Relaxed structures: Ta8In

In Ta8In, every In atom was replaced by Si, Ge, Sb or Pb. Each began in the structure of Ta8In, and the atoms and the lattice relaxed within its symmetry.

Ta8In (I4/mmm), relaxed in MS-B86bl (VASP):
{"group": "I4/mmm", "cell": {"a": 9.846, "c": 3.377}, "sites": [["In", "2a", 0, 0, 0], ["Ta", "8h", 0.1717, 0.1717, 0.5], ["Ta", "8i", 0, 0.3344, 0]]}

Ta8In (I4/mmm), relaxed in r2SCAN+SOC (our DFT code):
{"group": "I4/mmm", "cell": {"a": 9.846, "c": 3.418}, "sites": [["In", "2a", 0, 0, 0], ["Ta", "8h", 0.1712, 0.1712, 0.5], ["Ta", "8i", 0, 0.3343, 0]]}

Ta8In (I4/mmm), relaxed in LDA (SIESTA):
{"group": "I4/mmm", "cell": {"a": 9.741, "c": 3.33}, "sites": [["In", "2a", 0, 0, 0], ["Ta", "8h", 0.1715, 0.1715, 0.5], ["Ta", "8i", 0, 0.3345, 0]]}

Ta8Si (I4/mmm), relaxed in PBEsol (our DFT code):
{"group": "I4/mmm", "cell": {"a": 9.531, "c": 3.404}, "sites": [["Si", "2a", 0, 0, 0], ["Ta", "8h", 0.1616, 0.1616, 0.5], ["Ta", "8i", 0, 0.3294, 0]]}

Ta8Si (I4/mmm), relaxed in MS-B86bl (VASP):
{"group": "I4/mmm", "cell": {"a": 9.551, "c": 3.415}, "sites": [["Si", "2a", 0, 0, 0], ["Ta", "8h", 0.1617, 0.1617, 0.5], ["Ta", "8i", 0, 0.3291, 0]]}

Ta8Si (I4/mmm), relaxed in r2SCAN+SOC (our DFT code):
{"group": "I4/mmm", "cell": {"a": 9.563, "c": 3.446}, "sites": [["Si", "2a", 0, 0, 0], ["Ta", "8h", 0.1614, 0.1614, 0.5], ["Ta", "8i", 0, 0.3293, 0]]}

Ta8Si (I4/mmm), relaxed in HSE06 (our DFT code):
{"group": "I4/mmm", "cell": {"a": 9.573, "c": 3.45}, "sites": [["Si", "2a", 0, 0, 0], ["Ta", "8h", 0.1612, 0.1612, 0.5], ["Ta", "8i", 0, 0.3287, 0]]}

Ta8Ge (I4/mmm), relaxed in MS-B86bl (VASP):
{"group": "I4/mmm", "cell": {"a": 9.618, "c": 3.402}, "sites": [["Ge", "2a", 0, 0, 0], ["Ta", "8h", 0.1639, 0.1639, 0.5], ["Ta", "8i", 0, 0.3311, 0]]}

Ta8Ge (I4/mmm), relaxed in r2SCAN+SOC (our DFT code):
{"group": "I4/mmm", "cell": {"a": 9.626, "c": 3.44}, "sites": [["Ge", "2a", 0, 0, 0], ["Ta", "8h", 0.1638, 0.1638, 0.5], ["Ta", "8i", 0, 0.3313, 0]]}

Ta8Sb (I4/mmm), relaxed in PBEsol (our DFT code):
{"group": "I4/mmm", "cell": {"a": 9.779, "c": 3.395}, "sites": [["Sb", "2a", 0, 0, 0], ["Ta", "8h", 0.1704, 0.1704, 0.5], ["Ta", "8i", 0, 0.3347, 0]]}

Ta8Sb (I4/mmm), relaxed in MS-B86bl (VASP):
{"group": "I4/mmm", "cell": {"a": 9.81, "c": 3.4}, "sites": [["Sb", "2a", 0, 0, 0], ["Ta", "8h", 0.1708, 0.1708, 0.5], ["Ta", "8i", 0, 0.3348, 0]]}

Ta8Sb (I4/mmm), relaxed in r2SCAN+SOC (our DFT code):
{"group": "I4/mmm", "cell": {"a": 9.791, "c": 3.453}, "sites": [["Sb", "2a", 0, 0, 0], ["Ta", "8h", 0.1699, 0.1699, 0.5], ["Ta", "8i", 0, 0.3342, 0]]}

Ta8Sb (I4/mmm), relaxed in HSE06 (our DFT code):
{"group": "I4/mmm", "cell": {"a": 9.78, "c": 3.469}, "sites": [["Sb", "2a", 0, 0, 0], ["Ta", "8h", 0.1698, 0.1698, 0.5], ["Ta", "8i", 0, 0.3338, 0]]}

Ta8Sb (I4/mmm), relaxed in LDA (SIESTA):
{"group": "I4/mmm", "cell": {"a": 9.725, "c": 3.355}, "sites": [["Sb", "2a", 0, 0, 0], ["Ta", "8h", 0.1714, 0.1714, 0.5], ["Ta", "8i", 0, 0.3355, 0]]}

Ta8Pb (I4/mmm), relaxed in MS-B86bl (VASP):
{"group": "I4/mmm", "cell": {"a": 9.901, "c": 3.391}, "sites": [["Pb", "2a", 0, 0, 0], ["Ta", "8h", 0.1732, 0.1732, 0.5], ["Ta", "8i", 0, 0.3364, 0]]}

Ta8Pb (I4/mmm), relaxed in r2SCAN+SOC (our DFT code):
{"group": "I4/mmm", "cell": {"a": 9.883, "c": 3.437}, "sites": [["Pb", "2a", 0, 0, 0], ["Ta", "8h", 0.1722, 0.1722, 0.5], ["Ta", "8i", 0, 0.3357, 0]]}

Ta8Ge (I4/mmm), held on the lattice of Ta8In, relaxed in r2SCAN (our DFT code):
{"group": "I4/mmm", "cell": {"a": 9.861, "c": 3.41}, "sites": [["Ge", "2a", 0, 0, 0], ["Ta", "8h", 0.1646, 0.1646, 0.5], ["Ta", "8i", 0, 0.3316, 0]]}

Ta8Ge (I4/mmm), held on the lattice of Ta8In, relaxed in PBEsol (our DFT code):
{"group": "I4/mmm", "cell": {"a": 9.811, "c": 3.371}, "sites": [["Ge", "2a", 0, 0, 0], ["Ta", "8h", 0.165, 0.165, 0.5], ["Ta", "8i", 0, 0.3322, 0]]}

Ta8Ge (I4/mmm), held on the lattice of Ta8In, relaxed in MS-B86bl (VASP):
{"group": "I4/mmm", "cell": {"a": 9.845, "c": 3.377}, "sites": [["Ge", "2a", 0, 0, 0], ["Ta", "8h", 0.1655, 0.1655, 0.5], ["Ta", "8i", 0, 0.3322, 0]]}

Ta8Ge (I4/mmm), held on the lattice of Ta8In, relaxed in r2SCAN+SOC (our DFT code):
{"group": "I4/mmm", "cell": {"a": 9.846, "c": 3.418}, "sites": [["Ge", "2a", 0, 0, 0], ["Ta", "8h", 0.1649, 0.1649, 0.5], ["Ta", "8i", 0, 0.3321, 0]]}

Ta8Ge (I4/mmm), held on the lattice of Ta8In, relaxed in HSE06 (our DFT code):
{"group": "I4/mmm", "cell": {"a": 9.866, "c": 3.418}, "sites": [["Ge", "2a", 0, 0, 0], ["Ta", "8h", 0.1647, 0.1647, 0.5], ["Ta", "8i", 0, 0.3311, 0]]}
